Relaxed structures from a DFT study of interstitial Si in InSb (F-43m)

They can include metastable forms and reference structures, such as a clean host or a free molecule. Learned potentials proposed many of the starting structures, and made any amorphous part.

A periodic cell (In27Sb27Si), relaxed in DD-RSH-CAM:
55
Lattice="9.7811 0 -9.7811 0 9.7811 -9.7811 9.7811 9.7811 0" pbc="T T T"
In 9.857 9.834 -19.489
In 13.085 13.114 -19.507
In 16.407 16.39 -19.518
Sb 11.473 11.481 -17.876
Sb 18.02 17.988 -17.855
Sb 14.716 14.724 -17.844
In 13.094 9.842 -16.263
In 6.602 9.858 -16.256
In 9.837 13.106 -16.264
Si 13.931 13.918 -15.412
Sb 18.059 14.658 -14.692
Sb 11.473 8.218 -14.607
Sb 8.225 11.469 -14.613
Sb 14.72 11.484 -14.633
Sb 11.498 14.716 -14.631
Sb 14.701 18.056 -14.636
In 15.504 15.476 -13.821
In 9.872 3.304 -12.976
In 13.093 6.563 -12.995
In 9.579 9.574 -12.993
In 3.302 9.863 -12.956
In 6.564 13.076 -13
In 16.401 9.835 -12.947
In 9.828 16.387 -12.94
In 12.929 12.941 -12.741
Sb 7.733 7.783 -11.83
Sb 14.724 8.2 -11.362
Sb 11.227 11.241 -11.373
Sb 8.194 14.719 -11.371
Sb 11.448 4.978 -11.344
Sb 4.951 11.471 -11.337
Sb 18.016 11.482 -11.328
Sb 14.63 14.635 -11.275
Sb 11.489 17.985 -11.323
In 9.575 6.641 -9.992
In 6.581 9.585 -9.983
In 13.062 9.832 -9.753
In 9.818 13.059 -9.751
In 6.583 3.297 -9.687
In 3.303 6.57 -9.661
Sb 11.25 8.218 -8.311
Sb 8.193 11.254 -8.329
Sb 8.222 4.973 -8.12
Sb 4.965 8.215 -8.099
Sb 14.701 11.429 -8.108
Sb 11.452 14.67 -8.103
In 12.964 6.871 -6.594
In 6.831 12.961 -6.626
In 3.321 3.29 -6.461
In 0.114 6.574 -6.473
In 6.576 6.563 -6.473
In 9.812 9.838 -6.5
Sb 11.452 11.436 -4.857
Sb 4.944 4.937 -4.843
Sb 8.206 8.201 -4.84

A periodic cell (In27Sb27Si, charge +4), relaxed in DD-RSH-CAM:
55
Lattice="9.7811 0 -9.7811 0 9.7811 -9.7811 9.7811 9.7811 0" pbc="T T T"
Sb 11.253 11.31 -18.051
Sb 18.006 18.082 -18.093
Sb 14.707 14.631 -18.003
In 9.742 6.616 -16.255
In 12.972 9.786 -16.265
Sb 14.88 17.873 -14.957
Sb 11.423 14.551 -14.91
Sb 14.688 11.423 -14.685
Sb 17.946 14.626 -14.682
Sb 11.396 8.164 -14.625
Sb 8.115 11.422 -14.632
In 6.584 6.561 -13.124
In 3.721 9.572 -13.056
In 12.931 12.968 -13.147
In 9.961 16.027 -13.056
In 12.999 6.556 -12.967
In 9.747 9.781 -13.041
In 16.283 9.879 -12.905
In 6.552 13.023 -12.92
In 9.703 3.315 -12.848
Sb 14.325 14.971 -11.698
Sb 12.27 17.133 -11.557
Sb 8.129 8.155 -11.423
Sb 14.644 8.194 -11.387
Sb 11.365 11.416 -11.434
Sb 11.378 4.947 -11.326
Sb 4.918 11.392 -11.303
Sb 8.195 14.686 -11.349
Sb 17.623 11.72 -11.076
In 12.967 3.238 -9.793
In 16.295 6.565 -9.825
In 12.962 9.79 -9.808
In 9.778 13 -9.769
Si 9.431 0.349 -9.71
In 9.728 6.59 -9.745
In 6.623 9.806 -9.748
In 6.014 3.723 -9.534
In 3.282 6.519 -9.009
Sb 8.059 5.019 -8.087
Sb 11.416 8.15 -8.141
Sb 8.21 11.4 -8.064
Sb 14.455 11.462 -8.093
Sb 5.112 8.27 -7.898
Sb 11.277 14.505 -7.897
In 6.593 0.183 -6.677
In 9.614 3.192 -6.618
In 13.081 6.484 -6.624
In 9.861 9.776 -6.48
In 6.52 13.044 -6.541
In 3.222 3.226 -6.242
In 6.551 6.507 -6.228
Sb 4.87 4.865 -4.692
Sb 8.314 8.201 -4.673
Sb 11.405 11.161 -4.526
In 10.061 9.495 -2.482

A periodic cell (In27Sb27Si, charge -2), relaxed in DD-RSH-CAM:
55
Lattice="9.7811 0 -9.7811 0 9.7811 -9.7811 9.7811 9.7811 0" pbc="T T T"
In 13.198 13.225 -19.491
In 16.441 16.421 -19.297
Sb 11.439 11.58 -17.986
Sb 18.077 18.375 -18.018
Sb 14.743 14.773 -17.748
In 19.45 16.488 -16.421
In 13.037 9.852 -16.304
In 16.31 12.989 -16.21
In 16.198 19.119 -16.095
In 13.153 16.362 -16.049
Sb 11.518 14.366 -14.839
Sb 11.393 8.197 -14.687
Sb 8.022 11.332 -14.707
Sb 17.846 14.858 -14.734
Sb 14.829 11.253 -14.54
Sb 14.34 18.176 -14.235
In 9.76 15.892 -13.306
In 9.746 3.499 -13.149
In 16.14 16.362 -13.057
In 13.069 6.651 -12.989
In 9.749 9.827 -13.037
In 13.136 12.934 -12.998
Sb 12.021 17.353 -12.306
Sb 11.455 4.961 -11.392
Sb 8.117 8.145 -11.42
Sb 11.436 11.363 -11.36
Sb 4.867 11.458 -11.397
Sb 8.08 14.66 -11.358
Sb 14.752 8.156 -11.272
Sb 18.129 11.641 -11.278
Sb 14.721 14.583 -11.337
In 12.946 16.267 -9.89
In 9.813 6.59 -9.759
In 6.495 9.792 -9.782
In 9.773 13.022 -9.784
In 13.093 9.808 -9.663
In 6.486 3.196 -9.629
Sb 4.778 8.157 -8.232
Sb 8.129 4.955 -8.143
Sb 11.488 8.111 -8.052
Sb 8.15 11.393 -8.121
Sb 11.342 14.718 -8.137
Sb 14.743 11.322 -7.934
In 9.629 3.166 -6.562
In 6.439 6.587 -6.565
In 3.259 3.307 -6.522
In 9.817 9.766 -6.49
Sb 4.859 4.961 -4.87
Sb 8.193 8.065 -4.914
Sb 11.36 11.509 -4.873
In 6.491 3.262 -3.289
In 6.819 9.677 -3.002
In 2.355 0.63 -2.378
In 9.213 8.193 -1.315
Si 0.61 0.601 -0.438

A periodic cell (In27Sb27Si, charge -1, net moment 1 μB), relaxed in DD-RSH-CAM:
55
Lattice="9.7811 0 -9.7811 0 9.7811 -9.7811 9.7811 9.7811 0" pbc="T T T"
In 9.866 9.89 -19.481
In 13.134 13.144 -19.482
Sb 11.489 11.524 -17.855
Sb 18.011 18.012 -17.893
Sb 14.801 14.737 -17.845
In 6.606 9.863 -16.263
In 13.098 9.856 -16.247
In 9.857 13.143 -16.213
Si 13.89 13.935 -15.454
Sb 18.069 14.674 -14.705
Sb 11.458 8.221 -14.616
Sb 8.233 11.463 -14.613
Sb 14.709 11.529 -14.638
Sb 14.784 18.072 -14.559
Sb 11.496 14.733 -14.546
In 15.483 15.421 -13.846
In 9.87 3.313 -12.994
In 13.078 6.56 -13.004
In 9.575 9.569 -12.971
In 3.296 9.867 -12.96
In 16.369 9.865 -12.983
In 6.553 13.059 -13.009
In 12.925 12.884 -12.721
Sb 7.732 7.756 -11.823
Sb 14.712 8.216 -11.388
Sb 8.18 14.709 -11.386
Sb 11.459 4.961 -11.337
Sb 11.21 11.218 -11.326
Sb 4.947 11.464 -11.329
Sb 18.001 11.493 -11.348
Sb 14.613 14.642 -11.275
Sb 11.448 18.01 -11.34
In 9.589 6.634 -9.974
In 6.595 9.581 -9.98
In 9.807 13.063 -9.758
In 6.566 3.304 -9.696
In 3.278 6.591 -9.695
In 13.043 9.791 -9.734
Sb 11.307 8.136 -8.257
Sb 8.234 11.235 -8.344
Sb 8.22 4.956 -8.111
Sb 4.944 8.22 -8.11
Sb 14.692 11.419 -8.117
Sb 11.444 14.684 -8.119
In 6.857 12.91 -6.617
In 3.305 3.287 -6.481
In 0.094 6.594 -6.503
In 6.558 6.559 -6.492
In 13.054 6.854 -6.509
In 9.834 9.8 -6.527
Sb 4.932 4.928 -4.852
Sb 8.179 8.217 -4.862
Sb 11.445 11.428 -4.871
In 9.772 6.616 -3.169
In 6.623 6.615 -0.006

A periodic cell (In27Sb27Si, charge +3, net moment 1 μB), relaxed in DD-RSH-CAM:
55
Lattice="9.7811 0 -9.7811 0 9.7811 -9.7811 9.7811 9.7811 0" pbc="T T T"
Sb 11.238 11.302 -18.067
Sb 18 18.086 -18.088
Sb 14.689 14.637 -17.991
In 9.756 6.623 -16.274
In 12.961 9.799 -16.272
In 16.298 13.055 -16.31
Sb 11.439 14.489 -14.887
Sb 14.877 17.851 -14.916
Sb 14.672 11.431 -14.683
Sb 17.936 14.662 -14.685
Sb 11.389 8.176 -14.618
Sb 8.114 11.417 -14.614
In 6.573 6.543 -13.065
In 3.682 9.636 -13.113
In 13.011 13.012 -13.066
In 9.884 16.006 -13.145
In 13.004 6.569 -12.964
In 9.765 9.803 -13.009
In 9.685 3.337 -12.857
In 16.273 9.877 -12.914
In 6.54 13.04 -12.92
Sb 12.222 17.138 -11.777
Sb 14.478 14.868 -11.511
Sb 8.139 8.165 -11.402
Sb 14.632 8.209 -11.368
Sb 11.393 11.433 -11.401
Sb 11.373 4.957 -11.329
Sb 4.912 11.392 -11.31
Sb 8.194 14.686 -11.341
Sb 17.625 11.709 -11.116
Si 9.411 0.344 -9.753
In 12.96 3.242 -9.795
In 16.285 6.569 -9.816
In 12.973 9.804 -9.752
In 9.72 6.576 -9.722
In 6.602 9.799 -9.728
In 9.801 13.025 -9.739
In 6.113 3.584 -9.522
In 3.301 6.521 -9.264
Sb 8.064 4.999 -8.061
Sb 11.402 8.146 -8.116
Sb 8.198 11.415 -8.072
Sb 5.027 8.252 -7.957
Sb 14.47 11.449 -8.017
Sb 11.333 14.581 -7.948
In 6.594 0.134 -6.635
In 9.631 3.172 -6.611
In 13.059 6.476 -6.589
In 9.832 9.783 -6.467
In 6.525 6.548 -6.278
In 3.182 3.258 -6.236
Sb 4.872 4.887 -4.711
Sb 8.265 8.209 -4.689
Sb 11.365 11.226 -4.549
In 10.2 9.389 -2.418
